Trigonal CdHg3STe3 from first principles

The starting structure is that of CdHg3Te4 (P-43m), with 1/4 of the Te replaced by S in one ordered arrangement.

Method
We optimised the atoms and lattice with plane-wave r2SCAN in our DFT code, keeping the symmetry. For comparison we relaxed it with the hybrid HSE06 (our DFT code), PBEsol (VASP) and the machine-learned potential PET-MAD-S 1.6.

Computing times, on virtual CPUs of a shared AMD EPYC server
Method | k-points | One run
r2SCAN (our DFT code) | 4×4×4 | 61 s on 1 CPU
r2SCAN (VASP) | 4×4×4 | not given
PBEsol (VASP) | 4×4×4 | not given
r2SCAN+rVV10 (our DFT code) | 4×4×4 | 32 s on 1 CPU
MS0 (VASP) | 4×4×4 | not given
HSE06 (our DFT code) | 3×3×3 | 86 s on 2 CPUs
PET-MAD-S 1.6 | n/a | under 1 s on 1 CPU
One run is the wall time to compute the 8-atom cell from scratch, at fixed geometry with those k-points, plus any analysis of its bands, orbitals and charges, which differs between methods. Semilocal runs correct the energies, forces and stresses of HSE06 (our DFT code) for a coarse k-mesh, and a single run's time leaves them out.

Spin-orbit coupling is left out of the properties listed below, though the crystal holds Hg and Te. The formation energy's elemental references include the S8 molecule. The HSE06 k-mesh is coarse, which can put its gap about 0.1 eV off.

Structure
{"space_group": "R3m (No. 160, hexagonal axes)", "abc_angstrom": [9.042, 9.042, 11.142], "angles": [90, 90, 120], "sites": [["S", "3a", 0, 0, 0.7449], ["Cd", "3a", 0, 0, 0.9741], ["Te", "9b", 0.1632, 0.3263, 0.0856], ["Hg", "9b", 0.5055, 0.011, 0.0081]]}

Cd has 1 S at 2.55 and 3 Te at 2.84 Å; Hg has 1 S at 2.64 and 3 Te at 2.82 to 2.85 Å.

Properties
Property | r2SCAN | HSE06 | PBEsol | PET-MAD-S 1.6
Band gap (eV) | 0.00 | 0.30 | 0.00 | n/a
Formation energy (eV/atom) | −0.285 | −0.339 | −0.199 | −0.299
Volume per atom (Å³) | 32.87 | 32.73 | 32.04 | 32.92
Bulk modulus (GPa) | n/a | n/a | 44 | 42
Harmonic-mean electron mass (m_e) | n/a | 0.028 | n/a | n/a
Harmonic-mean hole mass (m_e) | n/a | 0.14 | n/a | n/a

It has no band gap in r2SCAN. The hybrid B1WC in the program VASP has no result, as it failed a test of convergence.

Stability
At 0 K, r2SCAN finds no imaginary vibration at the zone centre.